Crystal record: Zn2AgF5 (Cmcm)

Zn2AgF5 was derived from Mg2AgF5 (Cmcm) by replacing Mg by Zn.

Structure relaxed by HSE06 in our DFT code. Also run on that structure: mBJ (VASP). Relaxed separately: r2SCAN (our DFT code) and the machine-learned potential PET-MAD-S 1.6.

Computing times, on virtual CPUs of a shared AMD EPYC server
Method | k-points | One run
HSE06 (our DFT code) | 7×7×3 | 79 s on 6 CPUs
r2SCAN (our DFT code) | 7×7×3 | 76 s on 1 CPU
mBJ (VASP) | 7×7×3 | not given
rMGGAC (VASP) | 7×7×3 | not given
N12-SX (VASP) | 4×4×2 | not given
PET-MAD-S 1.6 | n/a | under 1 s on 1 CPU
One run is the wall time to compute the 16-atom cell from scratch, at fixed geometry with those k-points, plus any analysis of its bands, orbitals and charges, which differs between methods.

The crystal is orthorhombic (Cmcm). Its primitive cell in POSCAR format:
Zn2AgF5
1.0
4.2486 3.7293 0
-5.6531 -0.0257 0
0 0 10.2029
F Zn Ag
10 4 2
Direct
0.6915 0.3085 0.25
0.3085 0.6915 0.75
0.8227 0.1773 0.5327
0.1773 0.8227 0.4673
0.1773 0.8227 0.0327
0.8227 0.1773 0.9673
0.5443 0.4557 0.6142
0.4557 0.5443 0.3858
0.4557 0.5443 0.1142
0.5443 0.4557 0.8858
0.6404 0.3596 0.0607
0.3596 0.6404 0.9393
0.3596 0.6404 0.5607
0.6404 0.3596 0.4393
0.9224 0.0776 0.25
0.0776 0.9224 0.75

Zn has 6 F at 2.01 to 2.15 Å; Ag has 5 F at 2.44 to 2.45 Å.

Band gap (eV): HSE06 gives 3.51, r2SCAN gives 1.88, mBJ gives 4.14
Formation energy (eV/atom): HSE06 gives −2.128, r2SCAN gives −2.203, PET-MAD-S 1.6 gives −2.231
Volume per atom (Å³): HSE06 gives 13.37, r2SCAN gives 12.86, PET-MAD-S 1.6 gives 12.83
Bulk modulus (GPa): PET-MAD-S 1.6 gives 69
Harmonic-mean electron mass (m_e): r2SCAN gives 0.464
Shear modulus (GPa): PET-MAD-S 1.6 gives 20

In HSE06 the gap is direct.

At 0 K, PBEsol in our DFT code finds no imaginary vibration at the zone centre.